Relaxed structures: Ca2PH

In Ca2PH at 6 GPa, every P atom was replaced by As or Sb. Each began in the structure of Ca2PH, and the atoms and the lattice relaxed at 6 GPa within its symmetry.

Ca2PH (P-6m2), at 6 GPa, relaxed in SCAN (GPAW):
{"group": "P-6m2", "cell": {"a": 4.544, "c": 5.305}, "sites": [["Ca", "1a", 0, 0, 0], ["Ca", "1f", "2/3", "1/3", 0.5], ["H", "1b", 0, 0, 0.5], ["P", "1e", "2/3", "1/3", 0]]}

Ca2PH (P-6m2), at 6 GPa, relaxed in optB88-vdW (CP2K):
{"group": "P-6m2", "cell": {"a": 4.527, "c": 5.294}, "sites": [["Ca", "1a", 0, 0, 0], ["Ca", "1f", "2/3", "1/3", 0.5], ["H", "1b", 0, 0, 0.5], ["P", "1e", "2/3", "1/3", 0]]}

Ca2AsH (P-6m2), at 6 GPa, relaxed in r2SCAN (VASP):
{"group": "P-6m2", "cell": {"a": 4.632, "c": 5.411}, "sites": [["As", "1e", "2/3", "1/3", 0], ["Ca", "1a", 0, 0, 0], ["Ca", "1f", "2/3", "1/3", 0.5], ["H", "1b", 0, 0, 0.5]]}

Ca2AsH (P-6m2), at 6 GPa, relaxed in PBEsol (Quantum ESPRESSO):
{"group": "P-6m2", "cell": {"a": 4.577, "c": 5.356}, "sites": [["As", "1e", "2/3", "1/3", 0], ["Ca", "1a", 0, 0, 0], ["Ca", "1f", "2/3", "1/3", 0.5], ["H", "1b", 0, 0, 0.5]]}

Ca2AsH (P-6m2), at 6 GPa, relaxed in SCAN (GPAW):
{"group": "P-6m2", "cell": {"a": 4.625, "c": 5.402}, "sites": [["As", "1e", "2/3", "1/3", 0], ["Ca", "1a", 0, 0, 0], ["Ca", "1f", "2/3", "1/3", 0.5], ["H", "1b", 0, 0, 0.5]]}

Ca2AsH (P-6m2), at 6 GPa, relaxed in optB88-vdW (CP2K):
{"group": "P-6m2", "cell": {"a": 4.616, "c": 5.4}, "sites": [["As", "1e", "2/3", "1/3", 0], ["Ca", "1a", 0, 0, 0], ["Ca", "1f", "2/3", "1/3", 0.5], ["H", "1b", 0, 0, 0.5]]}

Ca2SbH (P-6m2), at 6 GPa, relaxed in r2SCAN (VASP):
{"group": "P-6m2", "cell": {"a": 4.882, "c": 5.698}, "sites": [["Ca", "1a", 0, 0, 0], ["Ca", "1f", "2/3", "1/3", 0.5], ["H", "1b", 0, 0, 0.5], ["Sb", "1e", "2/3", "1/3", 0]]}

Ca2SbH (P-6m2), at 6 GPa, relaxed in PBEsol (Quantum ESPRESSO):
{"group": "P-6m2", "cell": {"a": 4.821, "c": 5.635}, "sites": [["Ca", "1a", 0, 0, 0], ["Ca", "1f", "2/3", "1/3", 0.5], ["H", "1b", 0, 0, 0.5], ["Sb", "1e", "2/3", "1/3", 0]]}

Ca2SbH (P-6m2), at 6 GPa, relaxed in SCAN (GPAW):
{"group": "P-6m2", "cell": {"a": 4.86, "c": 5.674}, "sites": [["Ca", "1a", 0, 0, 0], ["Ca", "1f", "2/3", "1/3", 0.5], ["H", "1b", 0, 0, 0.5], ["Sb", "1e", "2/3", "1/3", 0]]}

Ca2SbH (P-6m2), at 6 GPa, relaxed in optB88-vdW (CP2K):
{"group": "P-6m2", "cell": {"a": 4.865, "c": 5.687}, "sites": [["Ca", "1a", 0, 0, 0], ["Ca", "1f", "2/3", "1/3", 0.5], ["H", "1b", 0, 0, 0.5], ["Sb", "1e", "2/3", "1/3", 0]]}
